Crystal record: TePF (P-6m2)

TePF was modelled from WPCl (P-6m2; itself made from WSe2 by substitution) by replacing Cl by F, then replacing W by Nb, then replacing Nb by Te.

Method
The geometry is from rev-vdW-DF2 (VASP, 520 eV cutoff) under symmetry constraints.

Computing times, on virtual CPUs of a shared server
Method | k-points | One run
rev-vdW-DF2 (VASP) | 13×13×3 | 80 s on 2 CPUs
r2SCAN+rVV10 (VASP) | 13×13×3 | 5.5 min on 1 CPU
One run is the wall time to compute the 6-atom cell from scratch, at fixed geometry with those k-points, plus any analysis of its bands, orbitals and charges, which differs between methods.

A machine-learned potential finds that this structure, once disturbed, distorts and gains at least 646 meV per atom. The density of states is a broadened average over interpolated bands, and can be 20% or more from the value at the Fermi level itself. The formation energy's elemental references include orthorhombic P.

Properties
Property | rev-vdW-DF2
Formation energy (eV/atom) | −0.101
Volume per atom (Å³) | 19.20
Density of states at E_F (states/eV per atom) | 0.45

It has no band gap in rev-vdW-DF2, and the states at the Fermi level are mainly Te p and P p.

Structure
The crystal is hexagonal (P-6m2). Its primitive cell in JSON:
{"lattice_angstrom": [[3.2699, 0.0, 0.0], [-1.635, 2.8318, 0.0], [0.0, 0.0, 12.4407]], "species": ["P", "P", "F", "F", "Te", "Te"], "fractional": [[0.3333, 0.6667, 0.1614], [0.3333, 0.6667, 0.8386], [0.0, 0.0, 0.6348], [0.0, 0.0, 0.3652], [0.3333, 0.6667, 0.5], [0.0, 0.0, 0.0]]}